Relaxed structures: Sn2Si5CGe6

One point defect at a time was put into Sn2Si5CGe6: Si vacancy (site 2 of 3); Sn vacancy. The perfect cell has 42 atoms. Its lattice was held, and the atoms relaxed.

Sn2Si5CGe6 (P1), relaxed in r2SCAN:
42
Lattice="6.1307 8.3254 0.0208 6.1307 -8.3254 0.0208 1.1969 -5.5503 -8.6928" pbc="T T T"
Si 7.326 -12.942 -8.671
Si 7.326 -7.392 -8.671
Si 7.326 -1.842 -8.671
Ge 5.512 -8.819 -8.175
Ge 11.643 -6.044 -8.154
Ge 5.512 -3.269 -8.175
Si 3.654 -7.547 -7.434
Si 9.785 -4.772 -7.413
Si 3.654 -1.997 -7.434
Ge 8.002 -6.219 -6.701
Ge 1.871 -3.444 -6.722
Ge 8.002 -0.669 -6.701
Sn 6.096 -10.113 -5.982
Sn 6.096 -4.563 -5.982
Sn 6.096 0.987 -5.982
Ge 4.162 -6.296 -5.452
Ge 4.162 -0.745 -5.452
Ge 10.292 -3.521 -5.431
Si 2.196 -4.993 -4.869
Si 8.327 -7.768 -4.848
Si 8.327 -2.217 -4.848
C 6.731 -8.701 -4.326
C 6.731 -3.15 -4.326
C 6.731 2.4 -4.326
Si 5.133 -7.769 -3.802
Si 5.133 -2.219 -3.802
Si 5.133 3.332 -3.802
Ge 9.298 -6.295 -3.199
Ge 3.168 -3.52 -3.219
Ge 9.298 -0.745 -3.199
Sn 7.361 -4.564 -2.67
Sn 1.23 -1.788 -2.691
Sn 7.361 0.987 -2.67
Ge 5.457 -6.219 -1.949
Ge 5.457 -0.669 -1.949
Ge 5.457 4.881 -1.949
Si 3.672 -4.772 -1.238
Si 9.803 -1.997 -1.217
Si 3.672 0.778 -1.238
Ge 7.946 -3.269 -0.478
Ge 1.815 -0.493 -0.498
Ge 7.946 2.282 -0.478

Sn2Si5CGe6 (P1), relaxed in PBEsol:
42
Lattice="6.1171 8.3095 0.02 6.1171 -8.3095 0.02 1.1954 -5.5396 -8.6781" pbc="T T T"
Si 7.311 -12.898 -8.657
Si 7.311 -7.358 -8.657
Si 7.311 -1.818 -8.657
Ge 5.508 -8.803 -8.169
Ge 5.508 -3.263 -8.169
Ge 11.625 -6.033 -8.149
Si 3.649 -7.537 -7.421
Si 9.766 -4.767 -7.401
Si 3.649 -1.997 -7.421
Ge 7.986 -6.204 -6.678
Ge 1.869 -3.435 -6.698
Ge 7.986 -0.665 -6.678
Sn 6.079 -10.087 -5.965
Sn 6.079 -4.547 -5.965
Sn 6.079 0.993 -5.965
Ge 4.154 -6.288 -5.438
Ge 10.271 -3.518 -5.418
Ge 4.154 -0.748 -5.438
Si 2.189 -4.992 -4.86
Si 8.306 -7.761 -4.84
Si 8.306 -2.222 -4.84
C 6.717 -8.688 -4.32
C 6.717 -3.148 -4.32
C 6.717 2.391 -4.32
Si 5.126 -7.763 -3.797
Si 5.126 -2.223 -3.797
Si 5.126 3.316 -3.797
Ge 9.278 -6.287 -3.199
Ge 3.161 -3.517 -3.219
Ge 9.278 -0.747 -3.199
Sn 7.349 -4.548 -2.674
Sn 1.232 -1.778 -2.694
Sn 7.349 0.992 -2.674
Ge 5.444 -6.205 -1.96
Ge 5.444 -0.665 -1.96
Ge 5.444 4.874 -1.96
Si 3.661 -4.768 -1.237
Si 9.778 -1.998 -1.217
Si 3.661 0.772 -1.237
Ge 7.921 -3.263 -0.471
Ge 1.804 -0.493 -0.491
Ge 7.921 2.277 -0.471

A neutral Si vacancy (site 2 of 3) in Sn2Si5CGe6 (P1), 42-atom cell, relaxed in r2SCAN:
41
Lattice="6.1307 8.3254 0.0208 6.1307 -8.3254 0.0208 1.1969 -5.5503 -8.6928" pbc="T T T"
Ge 5.728 -8.607 -8.41
Ge 11.662 -6.025 -8.155
Ge 5.497 -3.251 -8.164
Si 3.73 -7.543 -7.501
Si 9.767 -4.805 -7.436
Si 3.63 -1.975 -7.365
Ge 8.04 -6.462 -6.958
Ge 1.844 -3.44 -6.709
Ge 8.05 -0.664 -6.717
Sn 6.093 -10.017 -6.109
Sn 6.177 -4.647 -6.028
Sn 6.117 0.981 -5.986
Ge 4.165 -6.294 -5.492
Ge 10.295 -3.52 -5.479
Ge 4.181 -0.723 -5.368
Si 8.311 -7.74 -4.864
Si 2.171 -5.031 -4.86
Si 8.343 -2.228 -4.846
C 6.721 -8.688 -4.36
C 6.758 -3.185 -4.318
C 6.714 2.355 -4.286
Si 5.132 -7.753 -3.821
Si 5.152 -2.27 -3.777
Si 5.138 3.342 -3.806
Ge 3.142 -3.538 -3.257
Ge 9.298 -6.259 -3.182
Ge 9.299 -0.745 -3.179
Sn 1.204 -1.781 -2.721
Sn 7.296 0.886 -2.592
Sn 7.371 -4.472 -2.537
Ge 5.462 -6.192 -1.967
Ge 5.414 4.898 -1.934
Ge 5.425 -0.949 -1.695
Si 3.679 -4.746 -1.263
Si 9.722 -1.992 -1.167
Si 3.714 0.735 -1.226
Ge 1.803 -0.471 -0.526
Ge 7.95 2.282 -0.473
Ge 7.723 -3.039 -0.231
Si 6.131 -7.363 0.007
Si 6.128 3.715 0.019

A neutral Si vacancy (site 2 of 3) in Sn2Si5CGe6 (P1), 42-atom cell, relaxed in PBEsol:
41
Lattice="6.1171 8.3095 0.02 6.1171 -8.3095 0.02 1.1954 -5.5396 -8.6781" pbc="T T T"
Ge 5.797 -8.56 -8.39
Ge 11.634 -6.02 -8.158
Ge 5.482 -3.236 -8.163
Si 3.754 -7.542 -7.488
Si 9.724 -4.813 -7.438
Si 3.613 -1.964 -7.358
Ge 7.972 -6.471 -6.992
Ge 1.838 -3.431 -6.68
Ge 8.045 -0.655 -6.699
Sn 6.059 -10 -6.089
Sn 6.156 -4.619 -6.009
Sn 6.103 0.987 -5.975
Ge 4.156 -6.281 -5.478
Ge 10.26 -3.533 -5.474
Ge 4.17 -0.721 -5.349
Si 8.274 -7.733 -4.876
Si 2.165 -5.029 -4.841
Si 8.321 -2.231 -4.841
C 6.7 -8.679 -4.355
C 6.745 -3.183 -4.312
C 6.7 2.347 -4.278
Si 5.123 -7.745 -3.815
Si 5.155 -2.265 -3.755
Si 5.13 3.327 -3.804
Ge 9.28 -6.26 -3.194
Ge 3.145 -3.529 -3.244
Ge 9.278 -0.748 -3.18
Sn 1.203 -1.772 -2.722
Sn 7.288 0.9 -2.598
Sn 7.369 -4.459 -2.539
Ge 5.452 -6.176 -1.971
Ge 5.391 4.896 -1.946
Ge 5.466 -0.965 -1.652
Si 3.689 -4.72 -1.237
Si 9.671 -2.006 -1.168
Si 3.727 0.718 -1.233
Ge 1.806 -0.474 -0.519
Ge 7.934 2.291 -0.47
Ge 7.638 -3.015 -0.222
Si 6.12 -7.338 0.01
Si 6.112 3.73 0.016

A neutral Sn vacancy in Sn2Si5CGe6 (P1), 42-atom cell, relaxed in r2SCAN (doubtful: the result may have an error that comes from the set-up or the analysis):
41
Lattice="6.1307 8.3254 0.0208 6.1307 -8.3254 0.0208 1.1969 -5.5503 -8.6928" pbc="T T T"
Si 7.283 -1.948 -8.606
Ge 5.5 -8.85 -8.216
Ge 11.574 -6.018 -8.13
Ge 5.637 -3.579 -7.91
Si 3.636 -7.571 -7.508
Si 9.664 -4.754 -7.394
Si 3.767 -2.113 -7.366
Ge 7.739 -6.113 -6.764
Ge 1.87 -3.436 -6.735
Ge 7.992 -0.676 -6.703
Sn 6.083 -10.116 -6.001
Sn 6.097 0.994 -5.991
Ge 4.234 -6.299 -5.592
Ge 4.144 -0.703 -5.455
Ge 10.273 -3.511 -5.415
Si 8.266 -7.706 -4.87
Si 2.234 -5.003 -4.913
Si 8.335 -2.176 -4.819
C 6.727 -8.701 -4.339
C 6.754 2.396 -4.335
C 6.827 -2.95 -4.128
Si 5.189 -7.698 -3.842
Si 5.175 -2.206 -3.824
Si 5.147 3.33 -3.806
Ge 3.199 -3.517 -3.267
Ge 9.308 -6.279 -3.172
Ge 9.346 -0.666 -3.226
Sn 7.361 -4.506 -2.73
Sn 1.235 -1.816 -2.71
Sn 7.341 0.97 -2.674
Ge 5.489 -6.181 -1.969
Ge 5.423 -0.679 -1.952
Ge 5.443 4.834 -1.899
Si 3.672 -4.78 -1.287
Si 9.81 -1.974 -1.23
Si 3.668 0.782 -1.184
Ge 1.772 -0.494 -0.531
Ge 7.95 2.287 -0.497
Ge 8.023 -3.336 -0.447
Si 6.088 -7.378 0.014
Si 6.14 -1.898 -0.016

A neutral Sn vacancy in Sn2Si5CGe6 (P1), 42-atom cell, relaxed in PBEsol (doubtful: the result may have an error that comes from the set-up or the analysis):
41
Lattice="6.1171 8.3095 0.02 6.1171 -8.3095 0.02 1.1954 -5.5396 -8.6781" pbc="T T T"
Si 7.24 -1.961 -8.573
Ge 5.498 -8.822 -8.22
Ge 11.541 -6.006 -8.125
Ge 5.676 -3.686 -7.787
Si 3.629 -7.554 -7.494
Si 9.626 -4.756 -7.382
Si 3.799 -2.144 -7.343
Ge 7.633 -6.02 -6.732
Ge 1.866 -3.422 -6.716
Ge 7.975 -0.675 -6.689
Sn 6.064 -10.081 -5.994
Sn 6.08 0.995 -5.976
Ge 4.286 -6.206 -5.634
Ge 10.257 -3.511 -5.406
Ge 4.122 -0.696 -5.446
Si 8.232 -7.672 -4.872
Si 2.228 -5.011 -4.917
Si 8.32 -2.181 -4.817
C 6.707 -8.675 -4.343
C 6.742 2.386 -4.332
C 6.812 -2.957 -4.125
Si 5.175 -7.664 -3.868
Si 5.156 -2.21 -3.829
Si 5.143 3.315 -3.801
Ge 3.18 -3.513 -3.28
Ge 9.3 -6.283 -3.153
Ge 9.33 -0.654 -3.238
Sn 7.354 -4.5 -2.724
Sn 1.23 -1.8 -2.725
Sn 7.321 0.972 -2.677
Ge 5.469 -6.17 -1.982
Ge 5.412 -0.691 -1.951
Ge 5.436 4.814 -1.893
Si 3.658 -4.766 -1.294
Si 9.789 -1.974 -1.245
Si 3.671 0.777 -1.15
Ge 1.755 -0.494 -0.533
Ge 7.926 2.285 -0.49
Ge 8.022 -3.351 -0.432
Si 6.063 -7.349 0.014
Si 6.155 -1.878 0
